Relaxed structures: In7NAs6

In In7NAs6, every In atom was replaced by Al or Ga. Each began in the structure of In7NAs6, and the atoms and the lattice relaxed within its symmetry.

Al7NAs6 (R3m), unstable to distortion according to a learned potential, relaxed in PBEsol (VASP):
{"group": "R3m", "cell": {"a": 3.903, "c": 66.952}, "sites": [["Al", "3a", 0, 0, 0.0314], ["Al", "3a", 0, 0, 0.1807], ["Al", "3a", 0, 0, 0.3144], ["Al", "3a", 0, 0, 0.4642], ["Al", "3a", 0, 0, 0.6132], ["Al", "3a", 0, 0, 0.7478], ["Al", "3a", 0, 0, 0.8971], ["As", "3a", 0, 0, 0.1441], ["As", "3a", 0, 0, 0.4276], ["As", "3a", 0, 0, 0.5767], ["As", "3a", 0, 0, 0.7112], ["As", "3a", 0, 0, 0.8605], ["As", "3a", 0, 0, 0.9948], ["N", "3a", 0, 0, 0.2864]]}

Ga7NAs6 (R3m), unstable to distortion according to a learned potential, relaxed in PBEsol (VASP):
{"group": "R3m", "cell": {"a": 3.909, "c": 66.841}, "sites": [["As", "3a", 0, 0, 0.0045], ["As", "3a", 0, 0, 0.14], ["As", "3a", 0, 0, 0.2884], ["As", "3a", 0, 0, 0.4241], ["As", "3a", 0, 0, 0.5723], ["As", "3a", 0, 0, 0.8561], ["Ga", "3a", 0, 0, 0.1034], ["Ga", "3a", 0, 0, 0.2519], ["Ga", "3a", 0, 0, 0.3874], ["Ga", "3a", 0, 0, 0.5357], ["Ga", "3a", 0, 0, 0.6847], ["Ga", "3a", 0, 0, 0.8196], ["Ga", "3a", 0, 0, 0.9681], ["N", "3a", 0, 0, 0.7137]]}

Ga7NAs6 (R3m), held on the lattice of In7NAs6, relaxed in r2SCAN (VASP):
{"group": "R3m", "cell": {"a": 4.219, "c": 72.389}, "sites": [["As", "3a", 0, 0, 0.1433], ["As", "3a", 0, 0, 0.4273], ["As", "3a", 0, 0, 0.5753], ["As", "3a", 0, 0, 0.7115], ["As", "3a", 0, 0, 0.8593], ["As", "3a", 0, 0, 0.9958], ["Ga", "3a", 0, 0, 0.032], ["Ga", "3a", 0, 0, 0.1802], ["Ga", "3a", 0, 0, 0.3156], ["Ga", "3a", 0, 0, 0.4641], ["Ga", "3a", 0, 0, 0.6128], ["Ga", "3a", 0, 0, 0.7481], ["Ga", "3a", 0, 0, 0.8963], ["N", "3a", 0, 0, 0.2883]]}

Ga7NAs6 (R3m), held on the lattice of In7NAs6, relaxed in PBEsol (VASP):
{"group": "R3m", "cell": {"a": 4.203, "c": 72.22}, "sites": [["As", "3a", 0, 0, 0.0042], ["As", "3a", 0, 0, 0.1406], ["As", "3a", 0, 0, 0.2885], ["As", "3a", 0, 0, 0.4246], ["As", "3a", 0, 0, 0.5726], ["As", "3a", 0, 0, 0.8566], ["Ga", "3a", 0, 0, 0.1037], ["Ga", "3a", 0, 0, 0.2519], ["Ga", "3a", 0, 0, 0.3871], ["Ga", "3a", 0, 0, 0.5358], ["Ga", "3a", 0, 0, 0.6846], ["Ga", "3a", 0, 0, 0.8198], ["Ga", "3a", 0, 0, 0.968], ["N", "3a", 0, 0, 0.7118]]}
